Relaxed structures: GeSSe

In GeSSe, every Ge atom was replaced by Si, Zr, Sn or Hf. Each began in the structure of GeSSe, and the atoms and the lattice relaxed within its symmetry.

GeSSe (P3m1), relaxed in LDA (Quantum ESPRESSO):
{"group": "P3m1", "cell": {"a": 3.467, "c": 5.76}, "sites": [["Ge", "1c", "2/3", "1/3", 0.0083], ["S", "1a", 0, 0, 0.247], ["Se", "1b", "1/3", "2/3", 0.7447]]}

SiSSe (P3m1), relaxed in LDA (SIESTA):
{"group": "P3m1", "cell": {"a": 3.373, "c": 5.848}, "sites": [["S", "1a", 0, 0, 0.2318], ["Se", "1b", "1/3", "2/3", 0.7593], ["Si", "1c", "2/3", "1/3", 0.0088]]}

ZrSSe (P3m1), relaxed in LDA (SIESTA):
{"group": "P3m1", "cell": {"a": 3.659, "c": 5.805}, "sites": [["S", "1a", 0, 0, 0.2543], ["Se", "1b", "1/3", "2/3", 0.7317], ["Zr", "1c", "2/3", "1/3", 0.014]]}

SnSSe (P3m1), relaxed in LDA (SIESTA):
{"group": "P3m1", "cell": {"a": 3.758, "c": 5.705}, "sites": [["S", "1a", 0, 0, 0.2649], ["Se", "1b", "1/3", "2/3", 0.7267], ["Sn", "1c", "2/3", "1/3", 0.0085]]}

HfSSe (P3m1), relaxed in PBE+D3(BJ) (GPAW):
{"group": "P3m1", "cell": {"a": 3.663, "c": 5.93}, "sites": [["Hf", "1c", "2/3", "1/3", 0.0127], ["S", "1a", 0, 0, 0.2501], ["Se", "1b", "1/3", "2/3", 0.7372]]}

HfSSe (P3m1), relaxed in LDA (Quantum ESPRESSO):
{"group": "P3m1", "cell": {"a": 3.624, "c": 5.838}, "sites": [["Hf", "1c", "2/3", "1/3", 0.0127], ["S", "1a", 0, 0, 0.2516], ["Se", "1b", "1/3", "2/3", 0.7357]]}

HfSSe (P3m1), relaxed in r2SCAN+rVV10 (VASP):
{"group": "P3m1", "cell": {"a": 3.686, "c": 6.05}, "sites": [["Hf", "1c", "2/3", "1/3", 0.0122], ["S", "1a", 0, 0, 0.2408], ["Se", "1b", "1/3", "2/3", 0.747]]}

SiSSe (P3m1), held on the lattice of GeSSe, relaxed in PBE+D3(BJ) (GPAW):
{"group": "P3m1", "cell": {"a": 3.506, "c": 5.847}, "sites": [["S", "1a", 0, 0, 0.2274], ["Se", "1b", "1/3", "2/3", 0.7646], ["Si", "1c", "2/3", "1/3", 0.008]]}

SiSSe (P3m1), held on the lattice of GeSSe, relaxed in LDA (SIESTA):
{"group": "P3m1", "cell": {"a": 3.506, "c": 5.748}, "sites": [["S", "1a", 0, 0, 0.2313], ["Se", "1b", "1/3", "2/3", 0.7602], ["Si", "1c", "2/3", "1/3", 0.0086]]}
